Relaxed structures: Sr2SnO4

In Sr2SnO4, every Sn atom was replaced by Ge or Pb. Each began in the structure of Sr2SnO4, and the atoms and the lattice relaxed within its symmetry.

Sr2PbO4 (Cmce), unstable to distortion according to a learned potential, relaxed in r2SCAN:
{"group": "Cmce", "cell": {"a": 5.923, "b": 12.449, "c": 6.13}, "sites": [["O", "8e", 0.25, 0.033, 0.25], ["O", "8f", 0, 0.1674, 0.9196], ["Pb", "4a", 0, 0, 0], ["Sr", "8f", 0, 0.1473, 0.5162]]}

Sr2PbO4 (Cmce), held on the lattice of Sr2SnO4, relaxed in r2SCAN:
{"group": "Cmce", "cell": {"a": 5.718, "b": 12.535, "c": 5.807}, "sites": [["O", "8e", 0.25, 0.0344, 0.25], ["O", "8f", 0, 0.1678, 0.9265], ["Pb", "4a", 0, 0, 0], ["Sr", "8f", 0, 0.1503, 0.5098]]}

Sr2PbO4 (Cmce), held on the lattice of Sr2SnO4, relaxed in PBEsol:
{"group": "Cmce", "cell": {"a": 5.709, "b": 12.401, "c": 5.836}, "sites": [["O", "8e", 0.25, 0.0384, 0.25], ["O", "8f", 0, 0.1685, 0.9205], ["Pb", "4a", 0, 0, 0], ["Sr", "8f", 0, 0.1505, 0.511]]}
